Relaxed structures: Na2AgSbBr6

One point defect at a time was put into Na2AgSbBr6: Ag-on-Na antisite (site 2 of 2); Br vacancy (site 1 of 2); Ag vacancy. The perfect cell has 40 atoms. Its lattice was held, and the atoms relaxed.

A neutral Ag-on-Na antisite (site 2 of 2) in Na2AgSbBr6 (R3), 40-atom cell, relaxed in r2SCAN:
{"group": "R3", "cell": {"a": 14.591, "c": 19.635}, "sites": [["Ag", "3a", 0, 0, 0.5094], ["Ag", "3a", 0, 0, 0.8044], ["Ag", "9b", 0.1658, 0.8315, 0.1387], ["Br", "9b", 0.0173, 0.6763, 0.7332], ["Br", "9b", 0.0173, 0.1769, 0.734], ["Br", "9b", 0.0187, 0.3475, 0.2332], ["Br", "9b", 0.0201, 0.848, 0.2336], ["Br", "9b", 0.1553, 0.0065, 0.4018], ["Br", "9b", 0.1575, 0.4812, 0.7327], ["Br", "9b", 0.1585, 0.6701, 0.2322], ["Br", "9b", 0.1633, 0.1472, 0.8991], ["Na", "3a", 0, 0, 0.9987], ["Na", "9b", 0.1659, 0.832, 0.8395], ["Na", "9b", 0.1668, 0.8326, 0.3321], ["Sb", "3a", 0, 0, 0.3138], ["Sb", "9b", 0.0011, 0.4996, 0.311]]}

A neutral Ag-on-Na antisite (site 2 of 2) in Na2AgSbBr6 (R3), 40-atom cell, relaxed in PBEsol:
{"group": "R3", "cell": {"a": 14.528, "c": 19.298}, "sites": [["Ag", "3a", 0, 0, 0.5086], ["Ag", "3a", 0, 0, 0.805], ["Ag", "9b", 0.1656, 0.8308, 0.1392], ["Br", "9b", 0.0194, 0.6741, 0.7332], ["Br", "9b", 0.0197, 0.1751, 0.7346], ["Br", "9b", 0.023, 0.3503, 0.2315], ["Br", "9b", 0.0247, 0.8511, 0.2321], ["Br", "9b", 0.1524, 0.478, 0.7324], ["Br", "9b", 0.1562, 0.0101, 0.4031], ["Br", "9b", 0.1601, 0.671, 0.2306], ["Br", "9b", 0.1628, 0.1432, 0.8972], ["Na", "3a", 0, 0, 0.0014], ["Na", "9b", 0.1659, 0.8319, 0.8417], ["Na", "9b", 0.1672, 0.8324, 0.3349], ["Sb", "3a", 0, 0, 0.3133], ["Sb", "9b", 0.0023, 0.5003, 0.31]]}

A neutral Br vacancy (site 1 of 2) in Na2AgSbBr6 (R3), 40-atom cell, spin-polarized, relaxed in r2SCAN:
39
Lattice="-7.2955 -4.212 6.5449 7.2955 -4.212 6.5449 0 8.4241 6.5449" pbc="T T T"
Na -3.665 -2.059 3.406
Na 3.657 -2.138 3.366
Na -0.019 4.286 3.36
Br -0.947 -2.174 4.538
Br 2.407 0.174 4.589
Br -1.273 2.211 4.787
Sb 0.166 -0.27 6.248
Na 7.223 -4.19 6.537
Na -3.536 2.049 6.58
Br -2.634 -4.346 7.838
Br 4.576 -4.259 7.822
Br 5.042 -0.091 7.796
Br -6.117 -1.883 7.853
Br -2.154 -0.245 7.898
Br -2.497 4.489 7.899
Br 1.367 6.224 7.851
Br 1.134 1.817 7.987
Ag 0.016 4.116 9.109
Ag -3.705 -2.147 9.267
Ag 4.101 -2.113 9.509
Na -0.073 0.091 10.07
Br -1.42 2.398 11.028
Br -0.957 -6.341 11.091
Br 2.352 -3.887 11.06
Br -1.36 -2.301 11.083
Br -4.647 -0.056 11.113
Br 2.632 -0.07 11.137
Br 5.935 2.4 11.097
Br -5.089 4.043 11.124
Br 2.207 4.033 11.121
Sb 0.012 -4.197 12.639
Sb -3.72 2.107 12.639
Sb 3.597 2.097 12.635
Na -3.673 -2.105 13.035
Na -0.103 4.137 12.951
Br 1.053 -2.21 14.386
Br -2.467 0.219 14.364
Br 1.352 2.041 14.381
Ag -0.023 0.003 15.768

A neutral Br vacancy (site 1 of 2) in Na2AgSbBr6 (R3), 40-atom cell, spin-polarized, relaxed in PBEsol:
39
Lattice="-7.2639 -4.1938 6.4325 7.2639 -4.1938 6.4325 0 8.3876 6.4325" pbc="T T T"
Na -0.022 4.255 3.338
Na 3.642 -2.123 3.356
Na -3.636 -2.048 3.392
Br -0.882 -2.17 4.438
Br 2.389 0.227 4.501
Br -1.284 2.111 4.679
Sb 0.166 -0.231 6.148
Na 3.612 2.103 6.442
Na 7.191 -4.172 6.479
Na -3.529 2.038 6.504
Br -2.673 -4.304 7.707
Br 4.495 -4.213 7.676
Br -6.031 -1.848 7.711
Br 5.021 -0.162 7.655
Br 1.366 6.151 7.727
Br -2.139 -0.285 7.773
Br -2.432 4.498 7.756
Br 1.073 1.846 7.869
Ag 0.009 4.126 8.99
Ag -3.685 -2.137 9.119
Ag 4.048 -2.099 9.341
Na -0.074 0.083 9.963
Br 2.311 -3.809 10.805
Br -1.43 2.442 10.805
Br -0.897 -6.333 10.861
Br -1.398 -2.332 10.862
Br -4.576 -0.074 10.889
Br 2.679 -0.089 10.887
Br 5.905 2.437 10.872
Br -5.101 3.993 10.899
Br 2.164 3.978 10.897
Sb 0.014 -4.184 12.4
Sb -3.702 2.1 12.41
Sb 3.586 2.091 12.403
Na -0.1 4.127 12.784
Br 1.003 -2.18 14.132
Br -2.405 0.253 14.119
Br 1.358 1.975 14.133
Ag -0.016 -0.003 15.496

A neutral Ag vacancy in Na2AgSbBr6 (R3), 40-atom cell, relaxed in r2SCAN:
{"group": "R3", "cell": {"a": 14.591, "c": 19.635}, "sites": [["Ag", "9b", 0.0017, 0.5007, 0.8081], ["Br", "9b", 0.0194, 0.8501, 0.2332], ["Br", "9b", 0.0209, 0.6739, 0.7329], ["Br", "9b", 0.0216, 0.3498, 0.2321], ["Br", "9b", 0.022, 0.1769, 0.7312], ["Br", "9b", 0.1479, 0.6708, 0.2317], ["Br", "9b", 0.1562, 0.4818, 0.7328], ["Br", "9b", 0.1586, 0.0123, 0.4], ["Br", "9b", 0.1681, 0.1455, 0.8995], ["Na", "3a", 0, 0, 0.5098], ["Na", "3a", 0, 0, 0.9918], ["Na", "9b", 0.0095, 0.5051, 0.5066], ["Na", "9b", 0.1675, 0.337, 0.3364], ["Sb", "3a", 0, 0, 0.3118], ["Sb", "9b", 0.1654, 0.3334, 0.646]]}

A neutral Ag vacancy in Na2AgSbBr6 (R3), 40-atom cell, relaxed in PBEsol:
{"group": "R3", "cell": {"a": 14.528, "c": 19.298}, "sites": [["Ag", "9b", 0.0018, 0.5008, 0.8081], ["Br", "9b", 0.0233, 0.6717, 0.7329], ["Br", "9b", 0.0238, 0.8532, 0.2319], ["Br", "9b", 0.0247, 0.1749, 0.7312], ["Br", "9b", 0.0256, 0.3529, 0.2303], ["Br", "9b", 0.1446, 0.6719, 0.2301], ["Br", "9b", 0.152, 0.4796, 0.7332], ["Br", "9b", 0.1604, 0.0166, 0.4005], ["Br", "9b", 0.1666, 0.141, 0.8972], ["Na", "3a", 0, 0, 0.5129], ["Na", "3a", 0, 0, 0.9941], ["Na", "9b", 0.0097, 0.5053, 0.5085], ["Na", "9b", 0.1673, 0.3377, 0.3396], ["Sb", "3a", 0, 0, 0.3114], ["Sb", "9b", 0.1658, 0.3337, 0.6451]]}
